Relaxed structures: Y4HfRh5

In Y4HfRh5, every Rh atom was replaced by Ni, Pt or Au. Each began in the structure of Y4HfRh5, and the atoms and the lattice relaxed within its symmetry.

Y4HfNi5 (P4/mmm), relaxed in PBEsol (VASP):
{"group": "P4/mmm", "cell": {"a": 3.276, "c": 16.648}, "sites": [["Hf", "1a", 0, 0, 0], ["Ni", "1d", 0.5, 0.5, 0.5], ["Ni", "2h", 0.5, 0.5, 0.0807], ["Ni", "2h", 0.5, 0.5, 0.2972], ["Y", "2g", 0, 0, 0.1967], ["Y", "2g", 0, 0, 0.3986]]}

Y4HfPt5 (P4/mmm), relaxed in PBEsol (VASP):
{"group": "P4/mmm", "cell": {"a": 3.404, "c": 17.272}, "sites": [["Hf", "1a", 0, 0, 0], ["Pt", "1d", 0.5, 0.5, 0.5], ["Pt", "2h", 0.5, 0.5, 0.0843], ["Pt", "2h", 0.5, 0.5, 0.2976], ["Y", "2g", 0, 0, 0.1979], ["Y", "2g", 0, 0, 0.3991]]}

Y4HfAu5 (P4/mmm), relaxed in PBEsol (VASP):
{"group": "P4/mmm", "cell": {"a": 3.501, "c": 17.614}, "sites": [["Au", "1d", 0.5, 0.5, 0.5], ["Au", "2h", 0.5, 0.5, 0.0853], ["Au", "2h", 0.5, 0.5, 0.2969], ["Hf", "1a", 0, 0, 0], ["Y", "2g", 0, 0, 0.1949], ["Y", "2g", 0, 0, 0.3982]]}

Y4HfAu5 (P4/mmm), held on the lattice of Y4HfRh5, relaxed in r2SCAN (VASP):
{"group": "P4/mmm", "cell": {"a": 3.337, "c": 17.404}, "sites": [["Au", "1d", 0.5, 0.5, 0.5], ["Au", "2h", 0.5, 0.5, 0.0886], ["Au", "2h", 0.5, 0.5, 0.2974], ["Hf", "1a", 0, 0, 0], ["Y", "2g", 0, 0, 0.1952], ["Y", "2g", 0, 0, 0.3984]]}

Y4HfAu5 (P4/mmm), held on the lattice of Y4HfRh5, relaxed in PBEsol (VASP):
{"group": "P4/mmm", "cell": {"a": 3.307, "c": 17.221}, "sites": [["Au", "1d", 0.5, 0.5, 0.5], ["Au", "2h", 0.5, 0.5, 0.0896], ["Au", "2h", 0.5, 0.5, 0.2972], ["Hf", "1a", 0, 0, 0], ["Y", "2g", 0, 0, 0.1949], ["Y", "2g", 0, 0, 0.3982]]}
